Relaxed structures: AlSb

Sheets with different numbers of (0001) layers were taken from layered AlSb, stacked as in the bulk. Each sheet stands free in vacuum, and its atoms and in-plane lattice relaxed.

AlSb (R-3m), relaxed in r2SCAN+D3(BJ) (VASP):
{"group": "R-3m", "cell": {"a": 3.336, "c": 28.842}, "sites": [["Al", "6c", 0, 0, 0.3666], ["Sb", "6c", 0, 0, 0.1069]]}

AlSb (R-3m), relaxed in rev-vdW-DF2 (VASP):
{"group": "R-3m", "cell": {"a": 3.381, "c": 28.671}, "sites": [["Al", "6c", 0, 0, 0.3671], ["Sb", "6c", 0, 0, 0.1086]]}

AlSb (R-3m), relaxed in r2SCAN+D4 (VASP):
{"group": "R-3m", "cell": {"a": 3.344, "c": 28.988}, "sites": [["Al", "6c", 0, 0, 0.3665], ["Sb", "6c", 0, 0, 0.1063]]}

AlSb (R-3m), relaxed in optB88-vdW (CP2K):
{"group": "R-3m", "cell": {"a": 3.559, "c": 28.739}, "sites": [["Al", "6c", 0, 0, 0.3666], ["Sb", "6c", 0, 0, 0.1031]]}

A sheet of AlSb (R-3m), 1 layer, relaxed in r2SCAN+D3(BJ) (VASP):
4
Lattice="3.4439 0 0 -1.7219 2.9825 0 0 0 19.218" pbc="T T F"
Sb 0 0 6.673
Al 0 1.988 8.66
Al 1.722 0.994 10.558
Sb 0 0 12.545

A sheet of AlSb (R-3m), 1 layer, relaxed in rev-vdW-DF2 (VASP):
4
Lattice="3.4618 0 0 -1.7309 2.998 0 0 0 19.218" pbc="T T F"
Sb 0 0 6.629
Al 0 1.999 8.658
Al 1.731 0.999 10.56
Sb 0 0 12.589

A sheet of AlSb (R-3m), 1 layer, relaxed in r2SCAN+D4 (VASP):
4
Lattice="3.457 0 0 -1.7285 2.9939 0 0 0 19.218" pbc="T T F"
Sb 0 0 6.684
Al 0 1.996 8.661
Al 1.729 0.998 10.557
Sb 0 0 12.534

A sheet of AlSb (R-3m), 1 layer, relaxed in optB88-vdW (CP2K):
4
Lattice="3.5742 0 0 -1.7871 3.0954 0 0 0 19.218" pbc="T T F"
Sb 0 0 6.683
Al 0 2.064 8.652
Al 1.787 1.032 10.566
Sb 0 0 12.535

A sheet of AlSb (R-3m), 2 layers, relaxed in r2SCAN+D3(BJ) (VASP):
8
Lattice="3.3344 0 0 -1.6672 2.8877 0 0 0 28.6589" pbc="T T F"
Sb 0 0 6.432
Al 0 1.925 8.556
Al 1.667 0.963 10.472
Sb 0 0 12.603
Sb 0 1.925 16.056
Al 1.667 0.963 18.187
Al 0 0 20.103
Sb 0 1.925 22.227

A sheet of AlSb (R-3m), 2 layers, relaxed in rev-vdW-DF2 (VASP):
8
Lattice="3.3763 0 0 -1.6881 2.9239 0 0 0 28.6589" pbc="T T F"
Sb 0 0 6.443
Al 0 1.949 8.584
Al 1.688 0.975 10.51
Sb 0 0 12.668
Sb 0 1.949 15.991
Al 1.688 0.975 18.149
Al 0 0 20.075
Sb 0 1.949 22.216

A sheet of AlSb (R-3m), 2 layers, relaxed in r2SCAN+D4 (VASP):
8
Lattice="3.3417 0 0 -1.6708 2.894 0 0 0 28.6589" pbc="T T F"
Sb 0 0 6.403
Al 0 1.929 8.527
Al 1.671 0.965 10.444
Sb 0 0 12.577
Sb 0 1.929 16.082
Al 1.671 0.965 18.215
Al 0 0 20.132
Sb 0 1.929 22.256

A sheet of AlSb (R-3m), 2 layers, relaxed in optB88-vdW (CP2K):
8
Lattice="3.5638 0 0 -1.7819 3.0863 0 0 0 28.6589" pbc="T T F"
Sb 0 0 6.605
Al 0 2.058 8.59
Al 1.782 1.029 10.501
Sb 0 0 12.499
Sb 0 2.058 16.16
Al 1.782 1.029 18.158
Al 0 0 20.069
Sb 0 2.058 22.054
